Relaxed structures: W3Ge

In W3Ge, every Ge atom was replaced by Sn or Pb. Each began in the structure of W3Ge, and the atoms and the lattice relaxed within its symmetry.

W3Ge (Pm-3n), relaxed in N12 (VASP):
{"group": "Pm-3n", "cell": {"a": 4.949}, "sites": [["Ge", "2a", 0, 0, 0], ["W", "6c", 0, 0.5, 0.25]]}

W3Ge (Pm-3n), relaxed in SCAN (VASP):
{"group": "Pm-3n", "cell": {"a": 4.936}, "sites": [["Ge", "2a", 0, 0, 0], ["W", "6c", 0, 0.5, 0.25]]}

W3Ge (Pm-3n), relaxed in HSE06 (VASP):
{"group": "Pm-3n", "cell": {"a": 4.955}, "sites": [["Ge", "2a", 0, 0, 0], ["W", "6c", 0, 0.5, 0.25]]}

W3Pb (Pm-3n), relaxed in r2SCAN (VASP):
{"group": "Pm-3n", "cell": {"a": 5.175}, "sites": [["Pb", "2a", 0, 0, 0], ["W", "6c", 0, 0.5, 0.25]]}

W3Pb (Pm-3n), relaxed in PBEsol (GPAW):
{"group": "Pm-3n", "cell": {"a": 5.145}, "sites": [["Pb", "2a", 0, 0, 0], ["W", "6c", 0, 0.5, 0.25]]}

W3Pb (Pm-3n), relaxed in N12 (VASP):
{"group": "Pm-3n", "cell": {"a": 5.157}, "sites": [["Pb", "2a", 0, 0, 0], ["W", "6c", 0, 0.5, 0.25]]}

W3Pb (Pm-3n), relaxed in SCAN (VASP):
{"group": "Pm-3n", "cell": {"a": 5.137}, "sites": [["Pb", "2a", 0, 0, 0], ["W", "6c", 0, 0.5, 0.25]]}

W3Pb (Pm-3n), relaxed in HSE06 (VASP):
{"group": "Pm-3n", "cell": {"a": 5.151}, "sites": [["Pb", "2a", 0, 0, 0], ["W", "6c", 0, 0.5, 0.25]]}

W3Pb (Pm-3n), held on the lattice of W3Ge, relaxed in r2SCAN (VASP):
{"group": "Pm-3n", "cell": {"a": 4.969}, "sites": [["Pb", "2a", 0, 0, 0], ["W", "6c", 0, 0.5, 0.25]]}

W3Pb (Pm-3n), held on the lattice of W3Ge, relaxed in PBEsol (GPAW):
{"group": "Pm-3n", "cell": {"a": 4.948}, "sites": [["Pb", "2a", 0, 0, 0], ["W", "6c", 0, 0.5, 0.25]]}
